Relaxed structures: Si3Ge2Sn

A uniaxial stress strained Si3Ge2Sn along [1-100]. Positive strain is tensile. Indices refer to the conventional cell of the ordered crystal (P3m1). The atoms and the rest of the lattice relaxed, so that the only stress is the imposed one.

Si3Ge2Sn (P3m1), +0.75% uniaxial strain along [1-100], relaxed in PBEsol (GPAW):
{"group": "Cm", "cell": {"a": 7.031, "b": 4.019, "c": 19.744, "beta": 90.16}, "sites": [["Ge", "2a", 0.1669, 0.5, 0.9511], ["Ge", "2a", 0.3328, 0, 0.1517], ["Ge", "2a", 0.4995, 0.5, 0.9919], ["Ge", "2a", 0.4996, 0.5, 0.5182], ["Si", "2a", 0.0001, 0, 0.1136], ["Si", "2a", 0.0006, 0, 0.6396], ["Si", "2a", 0.1662, 0.5, 0.8292], ["Si", "2a", 0.1662, 0.5, 0.335], ["Si", "2a", 0.3331, 0, 0.6748], ["Si", "2a", 0.3337, 0, 0.7942], ["Sn", "2a", 0.1672, 0.5, 0.4651], ["Sn", "2a", 0.3338, 0, 0.2855]]}

Si3Ge2Sn (P3m1), +1.5% uniaxial strain along [1-100], relaxed in PBEsol (GPAW):
{"group": "Cm", "cell": {"a": 7.083, "b": 4.011, "c": 19.72, "beta": 90.29}, "sites": [["Ge", "2a", 0.1673, 0.5, 0.9512], ["Ge", "2a", 0.3324, 0, 0.1517], ["Ge", "2a", 0.4992, 0.5, 0.5181], ["Ge", "2a", 0.4992, 0.5, 0.9918], ["Si", "2a", 0.0002, 0, 0.1137], ["Si", "2a", 0.001, 0, 0.6396], ["Si", "2a", 0.1658, 0.5, 0.3349], ["Si", "2a", 0.166, 0.5, 0.8291], ["Si", "2a", 0.3331, 0, 0.6747], ["Si", "2a", 0.3339, 0, 0.7943], ["Sn", "2a", 0.1676, 0.5, 0.4652], ["Sn", "2a", 0.3342, 0, 0.2857]]}

Si3Ge2Sn (P3m1), +2.25% uniaxial strain along [1-100], relaxed in PBEsol (GPAW):
{"group": "Cm", "cell": {"a": 7.135, "b": 4.004, "c": 19.695, "beta": 90.41}, "sites": [["Ge", "2a", 0.1676, 0.5, 0.9513], ["Ge", "2a", 0.3321, 0, 0.1517], ["Ge", "2a", 0.4986, 0.5, 0.5178], ["Ge", "2a", 0.499, 0.5, 0.9918], ["Si", "2a", 0.0003, 0, 0.1139], ["Si", "2a", 0.0014, 0, 0.6395], ["Si", "2a", 0.1653, 0.5, 0.3348], ["Si", "2a", 0.1659, 0.5, 0.8291], ["Si", "2a", 0.3332, 0, 0.6745], ["Si", "2a", 0.3342, 0, 0.7943], ["Sn", "2a", 0.168, 0.5, 0.4654], ["Sn", "2a", 0.3345, 0, 0.2859]]}

Si3Ge2Sn (P3m1), +2.25% uniaxial strain along [1-100], other dimensions held, relaxed in PBEsol (GPAW):
{"group": "Cm", "cell": {"a": 7.135, "b": 4.029, "c": 19.767, "beta": 90.0}, "sites": [["Ge", "2a", 0.1673, 0.5, 0.9514], ["Ge", "2a", 0.3315, 0, 0.1518], ["Ge", "2a", 0.4988, 0.5, 0.9919], ["Ge", "2a", 0.499, 0.5, 0.5176], ["Si", "2a", 0.0018, 0, 0.6393], ["Si", "2a", 0.165, 0.5, 0.3348], ["Si", "2a", 0.166, 0.5, 0.8292], ["Si", "2a", 0.3337, 0, 0.6745], ["Si", "2a", 0.3342, 0, 0.7942], ["Si", "2a", 0.4997, 0.5, 0.1139], ["Sn", "2a", 0.1686, 0.5, 0.4654], ["Sn", "2a", 0.3343, 0, 0.2861]]}
